Relaxed structures: NbCu2

In NbCu2, one Cu atom in 16 was replaced by Fe, Ni or Pt. All runs used one cell of 24 atoms, in which the atoms and the lattice relaxed.

Fe substituting for Cu in NbCu2 (Fd-3m), 1 in 16, spin-polarized, relaxed in PBEsol (VASP):
{"group": "R-3m", "cell": {"a": 9.617, "c": 11.938}, "sites": [["Cu", "9d", 0, 0.5, 0.5], ["Cu", "18f", 0, 0.25, 0], ["Cu", "18h", 0.0829, 0.1658, 0.6686], ["Fe", "3b", 0, 0, 0.5], ["Nb", "6c", 0, 0, 0.1265], ["Nb", "18h", 0.0088, 0.5044, 0.1271]]}

Ni substituting for Cu in NbCu2 (Fd-3m), 1 in 16, relaxed in PBEsol (VASP):
{"group": "R-3m", "cell": {"a": 9.648, "c": 11.855}, "sites": [["Cu", "9d", 0, 0.5, 0.5], ["Cu", "18f", 0, 0.25, 0], ["Cu", "18h", 0.083, 0.166, 0.6675], ["Nb", "6c", 0, 0, 0.1255], ["Nb", "18h", 0.0059, 0.503, 0.1257], ["Ni", "3b", 0, 0, 0.5]]}

Pt substituting for Cu in NbCu2 (Fd-3m), 1 in 16, relaxed in PBEsol (VASP):
{"group": "R-3m", "cell": {"a": 9.674, "c": 12.004}, "sites": [["Cu", "9d", 0, 0.5, 0.5], ["Cu", "18f", 0, 0.2502, 0], ["Cu", "18h", 0.0836, 0.1673, 0.6729], ["Nb", "6c", 0, 0, 0.1221], ["Nb", "18h", 0.0034, 0.5017, 0.1262], ["Pt", "3b", 0, 0, 0.5]]}
